Cubic Mn4Fe3AgO12 from first principles

The starting structure is that of NaRu4Cu3O12 (Im-3), with Ru replaced by Mn, Cu replaced by Fe, and Na replaced by Ag.

VASP relaxed the atoms and the lattice in PBE+U, with PBE PAW potentials (O, Mn_pv, Fe_pv, Ag), a 520 eV cutoff, Gaussian smearing of 0.05 eV, U = 3.9 eV on Mn d, U = 5.3 eV on Fe d and 4×4×4 k-points along the computed cell's own vectors. r2SCAN was run once at that geometry, with no U, from the same starting spins. The spins are collinear and spin–orbit coupling is left out, so no moment has an orbital part. An atom's moment is the part within a sphere round it, so the atoms' moments needn't add up to the cell's. In a test, such moments on V to Ni lay typically 0.2 to 0.4 μB from measured ordered moments. In a test, a search of spin orders like the one below ended with antiparallel spins for three in four known antiferromagnets, and with parallel ones for seven in eight ferromagnets.

Computing times, on virtual CPUs of a shared server
Method | k-points | Work | Runs | Total CPU time
PBE+U (VASP) | 4×4×4 | 1 cell of 20 atoms, relaxed | 8 | 1.7 h
r2SCAN (VASP) | 4×4×4 | 1 cell of 20 atoms, fixed geometry | 1 | 12 min
A total includes any relaxation, mostly from another method's geometry, and further runs for band edges, spin states, other properties or references, whose cells and meshes can differ.

A machine-learned potential finds that the relaxed structure, once disturbed, distorts and gains about 29 meV per atom or more. In a metal, r2SCAN tends to overstate moments. The PBE+U formation energy is against the pure elements, each relaxed by the same method but with no U on Mn or Fe. It includes the fitted corrections of Wang et al. (2021) that the Materials Project uses: −0.687 eV for each O, −1.668 eV for each Mn and −2.256 eV for each Fe. In a test on known compounds, such values lay typically 0.05 eV per atom from measured enthalpies, and over 0.18 in one case of ten. It doesn't show whether the crystal is stable against other compounds.

Net spin moment of the 20-atom cell: PBE+U gives 1.00 μB, r2SCAN gives 1.00 μB
Formation energy: PBE+U gives −1.567 eV/atom
Volume: PBE+U gives 10.36 Å³ per atom

In PBE+U the state given has antiparallel spins that don't cancel, and no gap or one of under 0.1 eV. Its spins started with sizes of 5 μB on Mn and 5 μB on Fe. The crystal was first relaxed from a start with parallel spins, and two other patterns of signs were then tried at that geometry. The lower lay 12 meV per atom of Fe or Mn below the first state, so it was relaxed in its turn and is the one given. The first had parallel spins, with a net moment of 29.00 μB for this cell. An order that wasn't tried may lie lower. The relaxation kept the symmetry of the atoms and their starting spins. Any distortions of under 0.02 Å were then averaged out.

The crystal is cubic, Im-3 (No. 204), with a = 7.456 Å. These and the sites are of the conventional cell, and the computed one has 20 atoms.

Element | Site | Position | Spin moment in PBE+U (μB) | Spin moment in r2SCAN (μB)
O | 24g | 0, 0.3136, 0.1913 | 0.19 | 0.15
Mn | 8c | 1/4, 1/4, 1/4 | −3.58 | −3.27
Fe | 6b | 0, 0, 1/2 | 4.25 | 4.04
Ag | 2a | 0, 0, 0 | 0.04 | 0.04